Computed properties of NaF3 (R-3m)

NaF3 was built from CsF3 (R-3m) by replacing Cs by Na.

Structure relaxed by HSE06 in the program VASP. Also run on that structure: RPA@r2SCAN (VASP). Relaxed separately: r2SCAN (VASP) and the machine-learned potential PET-MAD-S 1.6.

Computing times, on virtual CPUs of a shared Intel Xeon server
Method | k-points | One run
HSE06 (VASP) | 6×6×6 | not given
r2SCAN (VASP) | 6×6×6 | not given
rSCAN (Quantum ESPRESSO) | 6×6×6 | 3.4 min on 1 CPU
TASK (VASP) | 6×6×6 | not given
DD-r2SCANH (VASP) | 4×4×4 | not given
RPA@r2SCAN (VASP) | n/a | not given
PET-MAD-S 1.6 | n/a | under 1 s on 1 CPU
One run is the wall time to compute the 4-atom cell from scratch, at fixed geometry with those k-points, plus any analysis of its bands, orbitals and charges, which differs between methods. One run of DD-r2SCANH (VASP) leaves out the run for its permittivity. Semilocal runs correct the energies, forces and stresses of HSE06 (VASP) for a coarse k-mesh, and a single run's time leaves them out. The RPA's time for a cell covers about twenty starts of its program, on the primitive cell and several k-meshes, which count as one run.

A machine-learned potential finds that this structure, once disturbed, distorts and gains at least 60 meV per atom. The RPA's numerical error is about 5 meV per atom in a crystal with a clear gap and 15 in one without, or at times three times that, so it doesn't resolve smaller differences.

{"space_group": "R-3m (No. 166, hexagonal axes)", "abc_angstrom": [4.561, 4.561, 8.035], "angles": [90, 90, 120], "sites": [["F", "3b", 0, 0, 0.5], ["F", "6c", 0, 0, 0.2908], ["Na", "3a", 0, 0, 0]]}

At 0 K, PBEsol in the program VASP finds it unstable against strain.

Property | Method and value
Band gap (eV) | HSE06 gives 4.53, r2SCAN gives 2.59
Formation energy (eV/atom) | HSE06 gives −1.206, r2SCAN gives −1.452, RPA@r2SCAN gives −1.331, PET-MAD-S 1.6 gives −1.424
Volume per atom (Å³) | HSE06 gives 12.06, r2SCAN gives 11.27, PET-MAD-S 1.6 gives 11.76
Harmonic-mean electron mass (m_e) | r2SCAN gives 2.918
Highest TO phonon at Γ (cm⁻¹) | PET-MAD-S 1.6 gives 475

In HSE06 the gap is indirect; the valence edge is mainly F p. The hybrid DD-r2SCANH in the program VASP disagrees on the band gap, giving 6.73 eV. The Bethe-Salpeter method HSE06+BSE in the program VASP has no result, as its attraction between an electron and a hole came out nearly as large as the gap, or larger.